Relaxed structures: SnV2S5Te

Biaxial strain was applied to SnV2S5Te in the (0001) plane. Positive strain is tensile. Indices refer to the conventional cell of the ordered crystal (P3m1). The atoms and the rest of the lattice relaxed, so that the only stress is the imposed one.

SnV2S5Te (P3m1), spin-polarized, relaxed in vdW-DF2 (VASP):
{"group": "P3m1", "cell": {"a": 3.545, "c": 18.994}, "sites": [["S", "1a", 0, 0, 0.7511], ["S", "1b", "1/3", "2/3", 0.2517], ["S", "1b", "1/3", "2/3", 0.4045], ["S", "1c", "2/3", "1/3", 0.0884], ["S", "1c", "2/3", "1/3", 0.9127], ["Sn", "1a", 0, 0, 0.0009], ["Te", "1a", 0, 0, 0.5813], ["V", "1b", "1/3", "2/3", 0.6835], ["V", "1c", "2/3", "1/3", 0.3279]]}

SnV2S5Te (P3m1), +0.5% biaxial strain in the (0001) plane, spin-polarized, relaxed in r2SCAN+D3(BJ) (VASP):
{"group": "P3m1", "cell": {"a": 3.421, "c": 18.14}, "sites": [["S", "1a", 0, 0, 0.7533], ["S", "1b", "1/3", "2/3", 0.2508], ["S", "1b", "1/3", "2/3", 0.4074], ["S", "1c", "2/3", "1/3", 0.0889], ["S", "1c", "2/3", "1/3", 0.9105], ["Sn", "1a", 0, 0, 0], ["Te", "1a", 0, 0, 0.5793], ["V", "1b", "1/3", "2/3", 0.6827], ["V", "1c", "2/3", "1/3", 0.329]]}

SnV2S5Te (P3m1), +0.5% biaxial strain in the (0001) plane, spin-polarized, relaxed in rev-vdW-DF2 (VASP):
{"group": "P3m1", "cell": {"a": 3.419, "c": 17.762}, "sites": [["S", "1a", 0, 0, 0.7536], ["S", "1b", "1/3", "2/3", 0.2502], ["S", "1b", "1/3", "2/3", 0.4089], ["S", "1c", "2/3", "1/3", 0.0931], ["S", "1c", "2/3", "1/3", 0.9079], ["Sn", "1a", 0, 0, 0.0009], ["Te", "1a", 0, 0, 0.5757], ["V", "1b", "1/3", "2/3", 0.6822], ["V", "1c", "2/3", "1/3", 0.3294]]}

SnV2S5Te (P3m1), +0.5% biaxial strain in the (0001) plane, spin-polarized, relaxed in vdW-DF2 (VASP):
{"group": "P3m1", "cell": {"a": 3.563, "c": 18.927}, "sites": [["S", "1a", 0, 0, 0.7508], ["S", "1b", "1/3", "2/3", 0.2517], ["S", "1b", "1/3", "2/3", 0.4047], ["S", "1c", "2/3", "1/3", 0.0887], ["S", "1c", "2/3", "1/3", 0.9126], ["Sn", "1a", 0, 0, 0.001], ["Te", "1a", 0, 0, 0.5811], ["V", "1b", "1/3", "2/3", 0.6835], ["V", "1c", "2/3", "1/3", 0.328]]}

SnV2S5Te (P3m1), +1% biaxial strain in the (0001) plane, spin-polarized, relaxed in r2SCAN+D3(BJ) (VASP):
{"group": "P3m1", "cell": {"a": 3.438, "c": 18.075}, "sites": [["S", "1a", 0, 0, 0.7529], ["S", "1b", "1/3", "2/3", 0.2508], ["S", "1b", "1/3", "2/3", 0.4076], ["S", "1c", "2/3", "1/3", 0.0893], ["S", "1c", "2/3", "1/3", 0.9106], ["Sn", "1a", 0, 0, 0.0003], ["Te", "1a", 0, 0, 0.5789], ["V", "1b", "1/3", "2/3", 0.6825], ["V", "1c", "2/3", "1/3", 0.3291]]}

SnV2S5Te (P3m1), +1% biaxial strain in the (0001) plane, spin-polarized, relaxed in rev-vdW-DF2 (VASP):
{"group": "P3m1", "cell": {"a": 3.436, "c": 17.631}, "sites": [["S", "1a", 0, 0, 0.7527], ["S", "1b", "1/3", "2/3", 0.2508], ["S", "1b", "1/3", "2/3", 0.4094], ["S", "1c", "2/3", "1/3", 0.0944], ["S", "1c", "2/3", "1/3", 0.908], ["Sn", "1a", 0, 0, 0.0016], ["Te", "1a", 0, 0, 0.5743], ["V", "1b", "1/3", "2/3", 0.6812], ["V", "1c", "2/3", "1/3", 0.3296]]}

SnV2S5Te (P3m1), +1% biaxial strain in the (0001) plane, spin-polarized, relaxed in vdW-DF2 (VASP):
{"group": "P3m1", "cell": {"a": 3.58, "c": 18.859}, "sites": [["S", "1a", 0, 0, 0.7506], ["S", "1b", "1/3", "2/3", 0.2517], ["S", "1b", "1/3", "2/3", 0.4049], ["S", "1c", "2/3", "1/3", 0.089], ["S", "1c", "2/3", "1/3", 0.9124], ["Sn", "1a", 0, 0, 0.0011], ["Te", "1a", 0, 0, 0.5808], ["V", "1b", "1/3", "2/3", 0.6834], ["V", "1c", "2/3", "1/3", 0.3281]]}

SnV2S5Te (P3m1), +1.5% biaxial strain in the (0001) plane, spin-polarized, relaxed in r2SCAN+D3(BJ) (VASP):
{"group": "P3m1", "cell": {"a": 3.455, "c": 17.991}, "sites": [["S", "1a", 0, 0, 0.7524], ["S", "1b", "1/3", "2/3", 0.251], ["S", "1b", "1/3", "2/3", 0.4079], ["S", "1c", "2/3", "1/3", 0.0899], ["S", "1c", "2/3", "1/3", 0.9106], ["Sn", "1a", 0, 0, 0.0006], ["Te", "1a", 0, 0, 0.5783], ["V", "1b", "1/3", "2/3", 0.682], ["V", "1c", "2/3", "1/3", 0.3293]]}

SnV2S5Te (P3m1), +1.5% biaxial strain in the (0001) plane, spin-polarized, relaxed in rev-vdW-DF2 (VASP):
{"group": "P3m1", "cell": {"a": 3.453, "c": 17.549}, "sites": [["S", "1a", 0, 0, 0.7521], ["S", "1b", "1/3", "2/3", 0.2512], ["S", "1b", "1/3", "2/3", 0.4096], ["S", "1c", "2/3", "1/3", 0.0951], ["S", "1c", "2/3", "1/3", 0.908], ["Sn", "1a", 0, 0, 0.0019], ["Te", "1a", 0, 0, 0.5736], ["V", "1b", "1/3", "2/3", 0.6807], ["V", "1c", "2/3", "1/3", 0.3297]]}

SnV2S5Te (P3m1), +1.5% biaxial strain in the (0001) plane, spin-polarized, relaxed in vdW-DF2 (VASP):
{"group": "P3m1", "cell": {"a": 3.598, "c": 18.789}, "sites": [["S", "1a", 0, 0, 0.7503], ["S", "1b", "1/3", "2/3", 0.2517], ["S", "1b", "1/3", "2/3", 0.4051], ["S", "1c", "2/3", "1/3", 0.0894], ["S", "1c", "2/3", "1/3", 0.9123], ["Sn", "1a", 0, 0, 0.0012], ["Te", "1a", 0, 0, 0.5805], ["V", "1b", "1/3", "2/3", 0.6833], ["V", "1c", "2/3", "1/3", 0.3282]]}

SnV2S5Te (P3m1), +1.5% biaxial strain in the (0001) plane, other dimensions held, spin-polarized, relaxed in r2SCAN+D3(BJ) (VASP):
{"group": "P3m1", "cell": {"a": 3.455, "c": 18.205}, "sites": [["S", "1a", 0, 0, 0.7517], ["S", "1b", "1/3", "2/3", 0.2522], ["S", "1b", "1/3", "2/3", 0.4077], ["S", "1c", "2/3", "1/3", 0.0883], ["S", "1c", "2/3", "1/3", 0.911], ["Sn", "1a", 0, 0, 0], ["Te", "1a", 0, 0, 0.5792], ["V", "1b", "1/3", "2/3", 0.6819], ["V", "1c", "2/3", "1/3", 0.33]]}

SnV2S5Te (P3m1), +1.5% biaxial strain in the (0001) plane, other dimensions held, spin-polarized, relaxed in rev-vdW-DF2 (VASP):
{"group": "P3m1", "cell": {"a": 3.453, "c": 17.85}, "sites": [["S", "1a", 0, 0, 0.7521], ["S", "1b", "1/3", "2/3", 0.2513], ["S", "1b", "1/3", "2/3", 0.4089], ["S", "1c", "2/3", "1/3", 0.0925], ["S", "1c", "2/3", "1/3", 0.9087], ["Sn", "1a", 0, 0, 0.001], ["Te", "1a", 0, 0, 0.576], ["V", "1b", "1/3", "2/3", 0.6817], ["V", "1c", "2/3", "1/3", 0.3299]]}

SnV2S5Te (P3m1), +1.5% biaxial strain in the (0001) plane, other dimensions held, spin-polarized, relaxed in vdW-DF2 (VASP):
{"group": "P3m1", "cell": {"a": 3.598, "c": 18.992}, "sites": [["S", "1a", 0, 0, 0.7495], ["S", "1b", "1/3", "2/3", 0.2525], ["S", "1b", "1/3", "2/3", 0.4044], ["S", "1c", "2/3", "1/3", 0.0885], ["S", "1c", "2/3", "1/3", 0.9131], ["Sn", "1a", 0, 0, 0.0012], ["Te", "1a", 0, 0, 0.5813], ["V", "1b", "1/3", "2/3", 0.6832], ["V", "1c", "2/3", "1/3", 0.3282]]}
